Orthorhombic Ba3SrZnAu from first principles

This crystal was derived from Sr4IrAu (P4/mmm) by replacing Ir by Co, then replacing Co by Zn, then replacing 75% of the Sr by Ba in an ordered pattern.

The DFT code relaxed the cell in r2SCAN, with the DFT code's soft PAW datasets, plane waves to 500 eV, Gaussian smearing of 0.1 eV. A copy was also relaxed with PBEsol and the machine-learned potential MACE-MPA-0.

Computing times, on virtual CPUs of a shared AMD EPYC server
Method | k-points | One run
r2SCAN | 7×7×5 | 1.9 min on 1 CPU
PBEsol | 7×7×5 | 57 s on 1 CPU
r2SCAN+D4+SOC | 7×7×5 | 98 s on 2 CPUs
MACE-MPA-0 | n/a | under 1 s on 1 CPU
One run is the wall time to compute the 6-atom cell from scratch, at fixed geometry with those k-points, plus any analysis of its bands, orbitals and charges, which differs between methods.

A machine-learned potential finds that this structure, once disturbed, distorts and gains at least 36 meV per atom. The density of states is a broadened average over interpolated bands, and can be 20% or more from the value at the Fermi level itself.

{"space_group": "Pmm2 (No. 25)", "abc_angstrom": [5.578, 5.685, 7.924], "angles": [90, 90, 90], "sites": [["Ba", "1c", 0.5, 0, 0.7594], ["Sr", "1c", 0.5, 0, 0.2626], ["Ba", "1b", 0, 0.5, 0.7378], ["Ba", "1b", 0, 0.5, 0.242], ["Zn", "1a", 0, 0, 0.0038], ["Au", "1d", 0.5, 0.5, 0.4944]]}

At 0 K, r2SCAN finds a vibration that is very soft or unstable.

Method | Formation energy (eV/atom) | Volume per atom (Å³) | Bulk modulus (GPa) | Density of states within 0.4 eV of E_F (states/eV per atom)
r2SCAN | −0.269 | 41.88 | n/a | 1.16
PBEsol | −0.216 | 39.64 | n/a | 1.18
MACE-MPA-0 | −0.254 | 43.66 | 19 | n/a

It has no band gap in r2SCAN. The hybrid HSE06 in a DFT program has no result, as its relaxation didn't settle in 14 steps.